Relaxed structures: LaSe2

In LaSe2, one Se atom in 16 (next to 4 La and 1 Se) was replaced by S, As or Sb. All runs used one cell of 24 atoms, in which the atoms and the lattice relaxed.

S substituting for Se (next to 4 La and 1 Se) in LaSe2 (C2/m), 1 in 16, relaxed in r2SCAN:
24
Lattice="1.0401 5.3741 -7.9295 1.0401 -5.3741 -7.9295 -8.3535 -5.3741 0.2669" pbc="T T T"
La -0.606 -2.66 -13.933
La -4.778 -5.374 -13.814
Se 0.666 -2.677 -11.083
Se 0.666 2.677 -11.083
Se -3.526 -5.374 -10.954
Se -3.558 0 -10.926
La -0.385 0 -9.705
La -4.661 -2.753 -9.587
Se -1.685 -2.688 -9.021
Se -1.685 2.688 -9.021
Se -5.844 0 -8.893
S -5.887 -5.374 -8.831
Se -0.398 -5.374 -6.725
Se -0.433 0 -6.686
Se -4.588 -8.053 -6.587
Se -4.588 -2.695 -6.587
La -1.646 -2.714 -6.003
La -5.819 -5.374 -5.901
Se -2.765 -5.374 -4.609
Se -2.749 0 -4.646
Se -6.917 -8.068 -4.528
Se -6.917 -2.68 -4.528
La -1.475 0 -1.797
La -5.701 -2.621 -1.658

S substituting for Se (next to 4 La and 1 Se) in LaSe2 (C2/m), 1 in 16, relaxed in PBEsol:
24
Lattice="1.0112 5.3412 -7.7854 1.0112 -5.3412 -7.7854 -8.1788 -5.3412 0.2545" pbc="T T T"
La -0.589 -2.635 -13.667
La -4.67 -5.341 -13.556
Se 0.62 -2.663 -10.843
Se 0.62 2.663 -10.843
Se -3.467 -5.341 -10.727
Se -3.513 0 -10.682
La -0.406 0 -9.544
La -4.59 -2.746 -9.43
Se -1.652 -2.671 -8.864
Se -1.652 2.671 -8.864
S -5.77 -5.341 -8.676
Se -5.713 0 -8.747
Se -0.395 -5.341 -6.608
Se -0.447 0 -6.556
Se -4.507 -8.005 -6.466
Se -4.507 -2.678 -6.466
La -1.6 -2.706 -5.882
La -5.688 -5.341 -5.785
Se -2.701 -5.341 -4.565
Se -2.668 0 -4.617
Se -6.761 -8.017 -4.49
Se -6.761 -2.666 -4.49
La -1.46 0 -1.784
La -5.601 -2.595 -1.645

As substituting for Se (next to 4 La and 1 Se) in LaSe2 (C2/m), 1 in 16, spin-polarized, relaxed in r2SCAN (doubtful: the cells may differ in a second way, such as a distortion that only some of them made, so their differences needn't come from the stated change):
24
Lattice="1.0782 5.3882 -8.2937 1.0782 -5.3882 -8.2937 -8.0764 -5.3882 0.3513" pbc="T T T"
Se -3.26 -2.708 -15.081
La -4.112 -5.388 -13.871
Se -5.567 -2.688 -12.917
Se 0.732 -2.693 -11.596
Se 0.732 2.693 -11.596
Se -3.801 -5.388 -10.883
Se -3.748 0 -10.948
La -0.724 0 -10.642
La -4.573 -8.138 -9.785
La -4.573 -2.638 -9.785
Se -1.582 -2.685 -9.459
Se -6.115 0 -8.767
As -6.098 -5.388 -8.734
Se 0.164 -5.388 -7.456
Se 0.198 0 -7.499
Se -4.338 -2.68 -6.787
La -1.324 -2.662 -6.462
La -1.324 2.662 -6.462
La -5.148 -5.388 -5.678
Se -2.118 -5.388 -5.362
Se -2.211 0 -5.263
Se -6.645 -2.7 -4.624
La -1.865 0 -2.303
Se -2.661 -2.704 -1.165

As substituting for Se (next to 4 La and 1 Se) in LaSe2 (C2/m), 1 in 16, spin-polarized, relaxed in PBEsol (doubtful: the cells may differ in a second way, such as a distortion that only some of them made, so their differences needn't come from the stated change):
24
Lattice="1.0292 5.3407 -8.183 1.0292 -5.3407 -8.183 -7.8651 -5.3407 0.3264" pbc="T T T"
Se -3.218 -2.684 -14.864
La -4.054 -5.341 -13.722
Se -5.412 -2.652 -12.774
Se 0.631 -2.681 -11.443
Se -3.774 -5.341 -10.758
Se -3.697 0 -10.816
La -0.728 0 -10.509
La -4.536 -8.049 -9.639
La -4.536 -2.632 -9.639
Se -1.565 -2.657 -9.345
As -5.845 -5.341 -8.722
Se -5.95 0 -8.664
Se 0.176 0 -7.437
Se 0.078 -5.341 -7.332
Se -4.247 -2.657 -6.681
La -1.27 -2.608 -6.387
La -1.27 2.608 -6.387
La -5.016 -5.341 -5.594
Se -2.039 -5.341 -5.304
Se -2.15 0 -5.186
Se -6.441 -2.689 -4.591
Se -0.399 -2.66 -3.26
La -1.823 0 -2.261
Se -2.594 -2.684 -1.162

Sb substituting for Se (next to 4 La and 1 Se) in LaSe2 (C2/m), 1 in 16, spin-polarized, relaxed in r2SCAN (doubtful: the cells may differ in a second way, such as a distortion that only some of them made, so their differences needn't come from the stated change):
24
Lattice="1.0826 5.3921 -8.3622 1.0826 -5.3921 -8.3622 -8.1193 -5.3921 0.3556" pbc="T T T"
Se -3.275 -2.728 -15.21
La -4.157 -5.392 -13.969
Se -5.595 -2.692 -13.015
Se 0.754 -2.7 -11.698
Se 0.754 2.7 -11.698
Se -3.768 0 -11.087
Se -3.824 -5.392 -10.962
La -0.786 0 -10.829
La -4.558 -2.576 -9.864
Se -1.577 -2.662 -9.534
Se -1.577 2.662 -9.534
Sb -6.083 -5.392 -8.888
Se 0.152 -5.392 -7.51
Se 0.148 0 -7.459
Se -4.357 -2.664 -6.848
La -1.332 -2.608 -6.506
La -1.332 2.608 -6.506
La -5.173 -5.392 -5.716
Se -2.123 -5.392 -5.456
Se -2.284 0 -5.228
Se -6.677 -2.7 -4.653
La -1.879 0 -2.289
La -5.641 -2.816 -1.502
Se -7.255 -5.392 -0.463

Sb substituting for Se (next to 4 La and 1 Se) in LaSe2 (C2/m), 1 in 16, spin-polarized, relaxed in PBEsol (doubtful: the cells may differ in a second way, such as a distortion that only some of them made, so their differences needn't come from the stated change):
24
Lattice="1.0495 5.3538 -8.2111 1.0495 -5.3538 -8.2111 -7.9426 -5.3538 0.3399" pbc="T T T"
Se -3.225 -2.696 -14.913
La -4.093 -5.354 -13.762
Se -5.45 -2.661 -12.808
Se 0.678 -2.684 -11.481
Se -3.705 0 -10.881
Se -3.759 -5.354 -10.789
La -0.775 0 -10.601
La -4.514 -2.567 -9.685
Se -1.55 -2.647 -9.376
Se -1.55 2.647 -9.376
Sb -5.857 -5.354 -8.783
Se -6.024 0 -8.657
Se 0.106 0 -7.378
Se 0.066 -5.354 -7.337
Se -4.274 -2.658 -6.702
La -1.287 -2.577 -6.387
La -1.287 2.577 -6.387
La -5.07 -5.354 -5.595
Se -2.065 -5.354 -5.36
Se -2.228 0 -5.144
Se -6.499 -2.693 -4.597
Se -0.372 -2.669 -3.27
La -1.829 0 -2.243
La -5.563 -2.787 -1.474
